Relaxed structures: NiSbSe4

Biaxial strain was applied to NiSbSe4 in the (001) plane. Positive strain is tensile. Indices refer to the conventional cell of the ordered crystal (P2/m). The atoms and the rest of the lattice relaxed, so that the only stress is the imposed one.

NiSbSe4 (P2/m), +0.75% biaxial strain in the (001) plane, relaxed in PBEsol (VASP):
{"group": "P2/m", "cell": {"a": 5.17, "b": 3.752, "c": 6.471, "beta": 91.11}, "sites": [["Ni", "1a", 0, 0, 0], ["Sb", "1f", 0, 0.5, 0.5], ["Se", "2m", 0.2972, 0, 0.3037], ["Se", "2n", 0.25, 0.5, 0.8754]]}

NiSbSe4 (P2/m), +1.5% biaxial strain in the (001) plane, relaxed in PBEsol (VASP):
{"group": "P2/m", "cell": {"a": 5.209, "b": 3.78, "c": 6.427, "beta": 90.66}, "sites": [["Ni", "1a", 0, 0, 0], ["Sb", "1f", 0, 0.5, 0.5], ["Se", "2m", 0.2952, 0, 0.3028], ["Se", "2n", 0.2487, 0.5, 0.8755]]}

NiSbSe4 (P2/m), +2.25% biaxial strain in the (001) plane, relaxed in PBEsol (VASP):
{"group": "P2/m", "cell": {"a": 5.248, "b": 3.807, "c": 6.387, "beta": 90.28}, "sites": [["Ni", "1a", 0, 0, 0], ["Sb", "1f", 0, 0.5, 0.5], ["Se", "2m", 0.2928, 0, 0.3019], ["Se", "2n", 0.2475, 0.5, 0.8756]]}

NiSbSe4 (P2/m), +2.25% biaxial strain in the (001) plane, other dimensions held, relaxed in PBEsol (VASP):
{"group": "P2/m", "cell": {"a": 5.247, "b": 3.807, "c": 6.516, "beta": 91.51}, "sites": [["Ni", "1a", 0, 0, 0], ["Sb", "1f", 0, 0.5, 0.5], ["Se", "2m", 0.2903, 0, 0.3039], ["Se", "2n", 0.2455, 0.5, 0.8784]]}
